Relaxed structures: TiSiC2

Biaxial strain was applied to TiSiC2 in the (11-20) plane. Positive strain is tensile. Indices refer to the conventional cell of the ordered crystal (P63mc). The atoms and the rest of the lattice relaxed, so that the only stress is the imposed one.

TiSiC2 (P63mc), relaxed in SCAN (VASP):
{"group": "P6_3mc", "cell": {"a": 3.18, "c": 10.668}, "sites": [["C", "2a", 0, 0, 0.0102], ["C", "2b", "1/3", "2/3", 0.2416], ["Si", "2a", 0, 0, 0.1879], ["Ti", "2b", "1/3", "2/3", 0.4363]]}

TiSiC2 (P63mc), -1.6% biaxial strain in the (11-20) plane, relaxed in PBE (VASP):
{"group": "Cmc2_1", "cell": {"a": 3.227, "b": 5.441, "c": 10.554}, "sites": [["C", "4a", 0, 0.0048, 0.4906], ["C", "4a", 0, 0.3361, 0.7584], ["Si", "4a", 0, 0.0009, 0.8114], ["Ti", "4a", 0, 0.3409, 0.5636]]}

TiSiC2 (P63mc), -1.6% biaxial strain in the (11-20) plane, relaxed in SCAN (VASP):
{"group": "Cmc2_1", "cell": {"a": 3.215, "b": 5.418, "c": 10.499}, "sites": [["C", "4a", 0, 0.0018, 0.4903], ["C", "4a", 0, 0.3366, 0.7586], ["Si", "4a", 0, 0.0015, 0.8117], ["Ti", "4a", 0, 0.3383, 0.5634]]}

TiSiC2 (P63mc), -0.8% biaxial strain in the (11-20) plane, relaxed in PBE (VASP):
{"group": "Cmc2_1", "cell": {"a": 3.209, "b": 5.485, "c": 10.64}, "sites": [["C", "4a", 0, 0.0022, 0.4903], ["C", "4a", 0, 0.3346, 0.7583], ["Si", "4a", 0, 0.0004, 0.8116], ["Ti", "4a", 0, 0.3369, 0.5638]]}

TiSiC2 (P63mc), -0.8% biaxial strain in the (11-20) plane, relaxed in SCAN (VASP):
{"group": "Cmc2_1", "cell": {"a": 3.198, "b": 5.462, "c": 10.584}, "sites": [["C", "4a", 0, 0.0029, 0.49], ["C", "4a", 0, 0.3342, 0.7585], ["Si", "4a", 0, 0, 0.812], ["Ti", "4a", 0, 0.3378, 0.5635]]}

TiSiC2 (P63mc), +0.8% biaxial strain in the (11-20) plane, relaxed in PBE (VASP):
{"group": "Cmc2_1", "cell": {"a": 3.178, "b": 5.574, "c": 10.811}, "sites": [["C", "4a", 0, 0.0018, 0.4899], ["C", "4a", 0, 0.3323, 0.2582], ["Si", "4a", 0, 0.0003, 0.812], ["Ti", "4a", 0, 0.3304, 0.0639]]}

TiSiC2 (P63mc), +0.8% biaxial strain in the (11-20) plane, relaxed in SCAN (VASP):
{"group": "Cmc2_1", "cell": {"a": 3.169, "b": 5.55, "c": 10.755}, "sites": [["C", "4a", 0, 0.0023, 0.9897], ["C", "4a", 0, 0.3311, 0.2583], ["Si", "4a", 0, 0.0017, 0.8124], ["Ti", "4a", 0, 0.3346, 0.0636]]}

TiSiC2 (P63mc), +1.6% biaxial strain in the (11-20) plane, relaxed in PBE (VASP):
{"group": "Cmc2_1", "cell": {"a": 3.165, "b": 5.618, "c": 10.897}, "sites": [["C", "4a", 0, 0.0033, 0.4898], ["C", "4a", 0, 0.3315, 0.2581], ["Si", "4a", 0, 0.0006, 0.8122], ["Ti", "4a", 0, 0.328, 0.0639]]}

TiSiC2 (P63mc), +1.6% biaxial strain in the (11-20) plane, other dimensions held, relaxed in PBE (VASP):
{"group": "Cmc2_1", "cell": {"a": 3.193, "b": 5.618, "c": 10.897}, "sites": [["C", "4a", 0, 0.0021, 0.49], ["C", "4a", 0, 0.3321, 0.2581], ["Si", "4a", 0, 0.0005, 0.8122], ["Ti", "4a", 0, 0.3299, 0.0637]]}

TiSiC2 (P63mc), +1.6% biaxial strain in the (11-20) plane, other dimensions held, relaxed in SCAN (VASP):
{"group": "Cmc2_1", "cell": {"a": 3.179, "b": 5.594, "c": 10.84}, "sites": [["C", "4a", 0, 0.0027, 0.4898], ["C", "4a", 0, 0.3325, 0.2581], ["Si", "4a", 0, 0.0001, 0.8125], ["Ti", "4a", 0, 0.3292, 0.0636]]}
